RbBC (P63/mmc)

RbBC was built from NaBC (P63/mmc) by replacing Na by Rb.

Method
Structure relaxed by r2SCAN in the program VASP. Relaxed separately: the hybrid HSE06 (VASP), PBEsol (Quantum ESPRESSO) and the machine-learned potential PET-MAD-S 1.6.

Computing times, on virtual CPUs of a shared Intel Xeon server
Method | k-points | One run
r2SCAN (VASP) | 14×14×4 | not given
PBEsol (Quantum ESPRESSO) | 14×14×4 | 1.7 min on 1 CPU
SCAN (VASP) | 14×14×4 | not given
HSE06 (VASP) | 5×5×2 | not given
PET-MAD-S 1.6 | n/a | under 1 s on 1 CPU
One run is the wall time to compute the 6-atom cell from scratch, at fixed geometry with those k-points, plus any analysis of its bands, orbitals and charges, which differs between methods. Semilocal runs correct the energies, forces and stresses of HSE06 (VASP) for a coarse k-mesh, and a single run's time leaves them out.

The formation energy's elemental references include diamond-cubic C. The HSE06 k-mesh is coarse, which can put its gap about 0.05 eV off. The density of states is a broadened average over interpolated bands, and can be 20% or more from the value at the Fermi level itself.

Structure
The crystal is hexagonal (P63/mmc). Its primitive cell in POSCAR format:
RbBC
1.0
2.9258 0 0
-1.4629 2.5338 0
0 0 10.425
B C Rb
2 2 2
Direct
0.3333 0.6667 0.25
0.6667 0.3333 0.75
0.3333 0.6667 0.75
0.6667 0.3333 0.25
0 0 0
0 0 0.5

Stability
At 0 K, PBEsol finds no imaginary vibration at the zone centre. In r2SCAN it is unstable against its elements.

Properties
Property | Method and value
Band gap (eV) | r2SCAN gives 0.15, HSE06 gives 0.66, PBEsol gives 0.00
Formation energy (eV/atom) | r2SCAN gives 0.349, HSE06 gives 0.482, PBEsol gives 0.393, PET-MAD-S 1.6 gives 0.307
Volume per atom (Å³) | r2SCAN gives 12.88, HSE06 gives 12.73, PBEsol gives 12.47, PET-MAD-S 1.6 gives 12.75
Bulk modulus (GPa) | PBEsol gives 122, PET-MAD-S 1.6 gives 120
Density of states at E_F (states/eV per atom) | PBEsol gives 0.07
Shear modulus (GPa) | PBEsol gives 97, PET-MAD-S 1.6 gives 104
Debye temperature from elasticity (K) | PBEsol gives 635, PET-MAD-S 1.6 gives 660
Highest phonon at Γ (cm⁻¹) | PBEsol gives 787, PET-MAD-S 1.6 gives 832